Relaxed structures: TiMo3CN3

In TiMo3CN3, every Ti atom was replaced by Zr or Nb. Each began in the structure of TiMo3CN3, and the atoms and the lattice relaxed within its symmetry.

TiMo3CN3 (P3m1), relaxed in r2SCAN:
{"group": "P3m1", "cell": {"a": 2.866, "c": 11.238}, "sites": [["C", "1a", 0, 0, 0.8717], ["Mo", "1b", "1/3", "2/3", 0.0023], ["Mo", "1b", "1/3", "2/3", 0.4967], ["Mo", "1b", "1/3", "2/3", 0.7506], ["N", "1a", 0, 0, 0.6275], ["N", "1c", "2/3", "1/3", 0.1284], ["N", "1c", "2/3", "1/3", 0.3721], ["Ti", "1b", "1/3", "2/3", 0.2508]]}

TiMo3CN3 (P3m1), relaxed in PBEsol:
{"group": "P3m1", "cell": {"a": 2.847, "c": 11.185}, "sites": [["C", "1a", 0, 0, 0.872], ["Mo", "1b", "1/3", "2/3", 0.0024], ["Mo", "1b", "1/3", "2/3", 0.4967], ["Mo", "1b", "1/3", "2/3", 0.7501], ["N", "1a", 0, 0, 0.6272], ["N", "1c", "2/3", "1/3", 0.1285], ["N", "1c", "2/3", "1/3", 0.3725], ["Ti", "1b", "1/3", "2/3", 0.2506]]}

TiMo3CN3 (P3m1), relaxed in r2SCAN+SOC:
{"group": "P3m1", "cell": {"a": 2.867, "c": 11.238}, "sites": [["C", "1a", 0, 0, 0.8717], ["Mo", "1b", "1/3", "2/3", 0.0023], ["Mo", "1b", "1/3", "2/3", 0.4967], ["Mo", "1b", "1/3", "2/3", 0.7506], ["N", "1a", 0, 0, 0.6275], ["N", "1c", "2/3", "1/3", 0.1284], ["N", "1c", "2/3", "1/3", 0.372], ["Ti", "1b", "1/3", "2/3", 0.2508]]}

ZrMo3CN3 (P3m1), relaxed in PBEsol:
{"group": "P3m1", "cell": {"a": 2.902, "c": 11.44}, "sites": [["C", "1a", 0, 0, 0.868], ["Mo", "1b", "1/3", "2/3", 0.5045], ["Mo", "1b", "1/3", "2/3", 0.7501], ["Mo", "1b", "1/3", "2/3", 0.9947], ["N", "1a", 0, 0, 0.6313], ["N", "1c", "2/3", "1/3", 0.1139], ["N", "1c", "2/3", "1/3", 0.3873], ["Zr", "1b", "1/3", "2/3", 0.2503]]}

ZrMo3CN3 (P3m1), relaxed in r2SCAN+SOC:
{"group": "P3m1", "cell": {"a": 2.925, "c": 11.491}, "sites": [["C", "1a", 0, 0, 0.8678], ["Mo", "1b", "1/3", "2/3", 0.5045], ["Mo", "1b", "1/3", "2/3", 0.7505], ["Mo", "1b", "1/3", "2/3", 0.9945], ["N", "1a", 0, 0, 0.6314], ["N", "1c", "2/3", "1/3", 0.1135], ["N", "1c", "2/3", "1/3", 0.3874], ["Zr", "1b", "1/3", "2/3", 0.2504]]}

NbMo3CN3 (P3m1), relaxed in PBEsol:
{"group": "P3m1", "cell": {"a": 2.872, "c": 11.32}, "sites": [["C", "1a", 0, 0, 0.8706], ["Mo", "1b", "1/3", "2/3", 0.5012], ["Mo", "1b", "1/3", "2/3", 0.7501], ["Mo", "1b", "1/3", "2/3", 0.9974], ["N", "1a", 0, 0, 0.6288], ["N", "1c", "2/3", "1/3", 0.1253], ["N", "1c", "2/3", "1/3", 0.3765], ["Nb", "1b", "1/3", "2/3", 0.2501]]}

NbMo3CN3 (P3m1), relaxed in r2SCAN+SOC:
{"group": "P3m1", "cell": {"a": 2.891, "c": 11.381}, "sites": [["C", "1a", 0, 0, 0.8702], ["Mo", "1b", "1/3", "2/3", 0.5012], ["Mo", "1b", "1/3", "2/3", 0.7505], ["Mo", "1b", "1/3", "2/3", 0.9973], ["N", "1a", 0, 0, 0.6292], ["N", "1c", "2/3", "1/3", 0.1253], ["N", "1c", "2/3", "1/3", 0.3762], ["Nb", "1b", "1/3", "2/3", 0.2501]]}

ZrMo3CN3 (P3m1), held on the lattice of TiMo3CN3, relaxed in r2SCAN:
{"group": "P3m1", "cell": {"a": 2.866, "c": 11.238}, "sites": [["C", "1a", 0, 0, 0.8684], ["Mo", "1b", "1/3", "2/3", 0.5042], ["Mo", "1b", "1/3", "2/3", 0.7502], ["Mo", "1b", "1/3", "2/3", 0.995], ["N", "1a", 0, 0, 0.6308], ["N", "1c", "2/3", "1/3", 0.1147], ["N", "1c", "2/3", "1/3", 0.3862], ["Zr", "1b", "1/3", "2/3", 0.2504]]}

ZrMo3CN3 (P3m1), held on the lattice of TiMo3CN3, relaxed in PBEsol:
{"group": "P3m1", "cell": {"a": 2.847, "c": 11.185}, "sites": [["C", "1a", 0, 0, 0.8686], ["Mo", "1b", "1/3", "2/3", 0.5042], ["Mo", "1b", "1/3", "2/3", 0.7498], ["Mo", "1b", "1/3", "2/3", 0.9952], ["N", "1a", 0, 0, 0.6306], ["N", "1c", "2/3", "1/3", 0.1151], ["N", "1c", "2/3", "1/3", 0.3861], ["Zr", "1b", "1/3", "2/3", 0.2504]]}

ZrMo3CN3 (P3m1), held on the lattice of TiMo3CN3, relaxed in r2SCAN+SOC:
{"group": "P3m1", "cell": {"a": 2.867, "c": 11.238}, "sites": [["C", "1a", 0, 0, 0.8684], ["Mo", "1b", "1/3", "2/3", 0.5042], ["Mo", "1b", "1/3", "2/3", 0.7502], ["Mo", "1b", "1/3", "2/3", 0.995], ["N", "1a", 0, 0, 0.6308], ["N", "1c", "2/3", "1/3", 0.1147], ["N", "1c", "2/3", "1/3", 0.3862], ["Zr", "1b", "1/3", "2/3", 0.2504]]}
